Relaxed structures: La2O3

Films of La2O3 with (0001) faces were cut to different thicknesses. Each has the bulk's composition, and bare surfaces. The in-plane lattice was held at the bulk's, and all atoms relaxed.

The (0001) surface of La2O3 (P-3m1), 6.0 Å film, relaxed in r2SCAN (VASP):
5
Lattice="3.931 0 0 -1.9655 3.4044 0 0 0 17.2735" pbc="T T F"
O 0 2.27 6.527
La 1.966 1.135 7.134
O 0 0 8.637
La 0 2.27 10.139
O 1.966 1.135 10.746

The (0001) surface of La2O3 (P-3m1), 6.0 Å film, relaxed in LDA (CP2K):
5
Lattice="3.898 0 0 -1.949 3.3758 0 0 0 17.2735" pbc="T T F"
O 0 2.251 6.578
La 1.949 1.125 7.171
O 0 0 8.637
La 0 2.251 10.103
O 1.949 1.125 10.695

The (0001) surface of La2O3 (P-3m1), 12.1 Å film, relaxed in r2SCAN (VASP):
10
Lattice="3.931 0 0 -1.9655 3.4044 0 0 0 23.3108" pbc="T T F"
O 0 2.27 6.481
La 1.966 1.135 7.088
O 0 0 8.605
La 0 2.27 10.101
O 1.966 1.135 10.761
O 0 2.27 12.55
La 1.966 1.135 13.21
O 0 0 14.706
La 0 2.27 16.223
O 1.966 1.135 16.83

The (0001) surface of La2O3 (P-3m1), 12.1 Å film, relaxed in LDA (CP2K):
10
Lattice="3.898 0 0 -1.949 3.3758 0 0 0 23.3108" pbc="T T F"
O 0 2.251 6.588
La 1.949 1.125 7.182
O 0 0 8.667
La 0 2.251 10.124
O 1.949 1.125 10.78
O 0 2.251 12.531
La 1.949 1.125 13.187
O 0 0 14.644
La 0 2.251 16.129
O 1.949 1.125 16.722

The (0001) surface of La2O3 (P-3m1), 18.1 Å film, relaxed in r2SCAN (VASP):
15
Lattice="3.931 0 0 -1.9655 3.4044 0 0 0 29.348" pbc="T T F"
O 0 2.27 6.436
La 1.966 1.135 7.042
O 0 0 8.56
La 0 2.27 10.055
O 1.966 1.135 10.716
O 0 2.27 12.505
La 1.966 1.135 13.165
O 0 0 14.674
La 0 2.27 16.183
O 1.966 1.135 16.843
O 0 2.27 18.632
La 1.966 1.135 19.293
O 0 0 20.788
La 0 2.27 22.306
O 1.966 1.135 22.912

The (0001) surface of La2O3 (P-3m1), 18.1 Å film, relaxed in LDA (CP2K):
15
Lattice="3.898 0 0 -1.949 3.3758 0 0 0 29.348" pbc="T T F"
O 0 2.251 6.612
La 1.949 1.125 7.205
O 0 0 8.689
La 0 2.251 10.144
O 1.949 1.125 10.799
O 0 2.251 12.552
La 1.949 1.125 13.205
O 0 0 14.674
La 0 2.251 16.143
O 1.949 1.125 16.796
O 0 2.251 18.549
La 1.949 1.125 19.204
O 0 0 20.659
La 0 2.251 22.143
O 1.949 1.125 22.736
